Relaxed structures: Cd3ZnS2Te2

In Cd3ZnS2Te2, every Zn atom was replaced by Be, Mg or Hg. Each began in the structure of Cd3ZnS2Te2, and the atoms and the lattice relaxed within its symmetry.

Cd3ZnS2Te2 (R3m), relaxed in PBEsol (our DFT code):
{"group": "R3m", "cell": {"a": 4.274, "c": 41.944}, "sites": [["Cd", "3a", 0, 0, 0.2538], ["Cd", "3a", 0, 0, 0.4918], ["Cd", "3a", 0, 0, 0.7472], ["S", "3a", 0, 0, 0.0632], ["S", "3a", 0, 0, 0.8075], ["Te", "3a", 0, 0, 0.32], ["Te", "3a", 0, 0, 0.5586], ["Zn", "3a", 0, 0, 0.008]]}

Cd3ZnS2Te2 (R3m), relaxed in BEEF-vdW (VASP):
{"group": "R3m", "cell": {"a": 4.392, "c": 43.042}, "sites": [["Cd", "3a", 0, 0, 0.2537], ["Cd", "3a", 0, 0, 0.492], ["Cd", "3a", 0, 0, 0.7473], ["S", "3a", 0, 0, 0.063], ["S", "3a", 0, 0, 0.8074], ["Te", "3a", 0, 0, 0.3201], ["Te", "3a", 0, 0, 0.5587], ["Zn", "3a", 0, 0, 0.0079]]}

Cd3ZnS2Te2 (R3m), relaxed in LDA (CP2K):
{"group": "R3m", "cell": {"a": 4.253, "c": 41.694}, "sites": [["Cd", "3a", 0, 0, 0.2539], ["Cd", "3a", 0, 0, 0.492], ["Cd", "3a", 0, 0, 0.7472], ["S", "3a", 0, 0, 0.0629], ["S", "3a", 0, 0, 0.8076], ["Te", "3a", 0, 0, 0.3201], ["Te", "3a", 0, 0, 0.5587], ["Zn", "3a", 0, 0, 0.0077]]}

Cd3BeS2Te2 (R3m), relaxed in r2SCAN (our DFT code):
{"group": "R3m", "cell": {"a": 4.228, "c": 41.746}, "sites": [["Be", "3a", 0, 0, 0.9909], ["Cd", "3a", 0, 0, 0.2552], ["Cd", "3a", 0, 0, 0.5079], ["Cd", "3a", 0, 0, 0.7431], ["S", "3a", 0, 0, 0.1946], ["S", "3a", 0, 0, 0.9413], ["Te", "3a", 0, 0, 0.4407], ["Te", "3a", 0, 0, 0.6763]]}

Cd3BeS2Te2 (R3m), relaxed in PBEsol (our DFT code):
{"group": "R3m", "cell": {"a": 4.186, "c": 41.367}, "sites": [["Be", "3a", 0, 0, 0.9912], ["Cd", "3a", 0, 0, 0.2552], ["Cd", "3a", 0, 0, 0.5079], ["Cd", "3a", 0, 0, 0.743], ["S", "3a", 0, 0, 0.1945], ["S", "3a", 0, 0, 0.9413], ["Te", "3a", 0, 0, 0.4407], ["Te", "3a", 0, 0, 0.6762]]}

Cd3BeS2Te2 (R3m), relaxed in BEEF-vdW (VASP):
{"group": "R3m", "cell": {"a": 4.285, "c": 42.411}, "sites": [["Be", "3a", 0, 0, 0.0092], ["Cd", "3a", 0, 0, 0.2572], ["Cd", "3a", 0, 0, 0.4922], ["Cd", "3a", 0, 0, 0.7447], ["S", "3a", 0, 0, 0.058], ["S", "3a", 0, 0, 0.8051], ["Te", "3a", 0, 0, 0.3241], ["Te", "3a", 0, 0, 0.5594]]}

Cd3MgS2Te2 (R3m), relaxed in r2SCAN (our DFT code):
{"group": "R3m", "cell": {"a": 4.375, "c": 42.779}, "sites": [["Cd", "3a", 0, 0, 0.2515], ["Cd", "3a", 0, 0, 0.4918], ["Cd", "3a", 0, 0, 0.749], ["Mg", "3a", 0, 0, 0.0086], ["S", "3a", 0, 0, 0.0656], ["S", "3a", 0, 0, 0.8084], ["Te", "3a", 0, 0, 0.3171], ["Te", "3a", 0, 0, 0.5579]]}

Cd3MgS2Te2 (R3m), relaxed in BEEF-vdW (VASP):
{"group": "R3m", "cell": {"a": 4.447, "c": 43.425}, "sites": [["Cd", "3a", 0, 0, 0.2518], ["Cd", "3a", 0, 0, 0.492], ["Cd", "3a", 0, 0, 0.7488], ["Mg", "3a", 0, 0, 0.0085], ["S", "3a", 0, 0, 0.065], ["S", "3a", 0, 0, 0.8082], ["Te", "3a", 0, 0, 0.3176], ["Te", "3a", 0, 0, 0.5581]]}

Cd3HgS2Te2 (R3m), relaxed in PBEsol (our DFT code):
{"group": "R3m", "cell": {"a": 4.354, "c": 42.851}, "sites": [["Cd", "3a", 0, 0, 0.2502], ["Cd", "3a", 0, 0, 0.4917], ["Cd", "3a", 0, 0, 0.75], ["Hg", "3a", 0, 0, 0.0087], ["S", "3a", 0, 0, 0.0678], ["S", "3a", 0, 0, 0.8092], ["Te", "3a", 0, 0, 0.3152], ["Te", "3a", 0, 0, 0.5573]]}

Cd3HgS2Te2 (R3m), relaxed in BEEF-vdW (VASP):
{"group": "R3m", "cell": {"a": 4.481, "c": 44.1}, "sites": [["Cd", "3a", 0, 0, 0.2499], ["Cd", "3a", 0, 0, 0.4918], ["Cd", "3a", 0, 0, 0.7502], ["Hg", "3a", 0, 0, 0.0086], ["S", "3a", 0, 0, 0.0679], ["S", "3a", 0, 0, 0.8091], ["Te", "3a", 0, 0, 0.315], ["Te", "3a", 0, 0, 0.5574]]}

Cd3HgS2Te2 (R3m), relaxed in LDA (CP2K):
{"group": "R3m", "cell": {"a": 4.335, "c": 42.574}, "sites": [["Cd", "3a", 0, 0, 0.2502], ["Cd", "3a", 0, 0, 0.4917], ["Cd", "3a", 0, 0, 0.7499], ["Hg", "3a", 0, 0, 0.0087], ["S", "3a", 0, 0, 0.0677], ["S", "3a", 0, 0, 0.8092], ["Te", "3a", 0, 0, 0.3152], ["Te", "3a", 0, 0, 0.5574]]}
